Crystal record: ScPt2Zn2Ga2 (R-3m)

This crystal was modelled from MgPt2Zn2Ga2 (R-3m) by replacing Mg by Sc.

The geometry is from r2SCAN (our DFT code, 500 eV cutoff) under symmetry constraints. Values from PBEsol (our DFT code) and the machine-learned potential PET-MAD-S 1.6 follow a separate relaxation.

Computing times, on virtual CPUs of a shared AMD EPYC server
Method | k-points | One run
r2SCAN (our DFT code) | 11×11×11 | 1.7 min on 1 CPU
PBEsol (our DFT code) | 11×11×11 | 67 s on 1 CPU
TM (VASP) | 11×11×11 | not given
SCAN (VASP) | 11×11×11 | not given
HSE06 (our DFT code) | 9×9×9 | 46 s on 12 CPUs
HSE12s (our DFT code) | 9×9×9 | 54 s on 12 CPUs
PET-MAD-S 1.6 | n/a | under 1 s on 1 CPU
One run is the wall time to compute the 7-atom cell from scratch, at fixed geometry with those k-points, plus any analysis of its bands, orbitals and charges, which differs between methods.

The resistivity is only the part that phonons cause in a perfect, ordered crystal, by the Boltzmann equation with harmonic phonons and no thermal expansion. In tests, half of 74 compounds measured 1.1 to 2 times r2SCAN's value, or 1.2 to 2.1 times PBEsol's, in part from their defects. A quarter measured more, carbides often several times as much, and a few about a third less than was computed. Spin-orbit coupling is left out, and can matter with Pt: in tests with Ta, W, Re, Ir and Pt, leaving it out put the resistivity 4 to 36% low. The mean over directions is the inverse of the mean conductivity, and is near a polycrystal's value.

The crystal is trigonal (R-3m). Its primitive cell in extended XYZ format, in Å:
7
Lattice="-4.3527 0 0 2.1763 -3.7695 0 2.1763 1.2565 6.915" pbc="T T T"
Sc 0 0 0
Zn 0 0 2.808
Zn 0 -2.513 4.107
Ga -2.176 -1.257 1.384
Ga 2.176 -1.257 5.531
Pt 0 0 5.369
Pt 0 -2.513 1.546

Formation energy (eV/atom): r2SCAN gives −0.767, PBEsol gives −0.713, PET-MAD-S 1.6 gives −0.753
Volume per atom (Å³): r2SCAN gives 16.21, PBEsol gives 15.96, PET-MAD-S 1.6 gives 16.29
Resistivity from phonons at 300 K (mean over directions), in μΩ cm: r2SCAN gives 16.7, PBEsol gives 16.7
Bulk modulus (GPa): PBEsol gives 137, PET-MAD-S 1.6 gives 113

It has no band gap in r2SCAN. It has none in HSE06 or HSE12s either.

At 0 K, r2SCAN finds no imaginary vibration in a supercell of 448 atoms.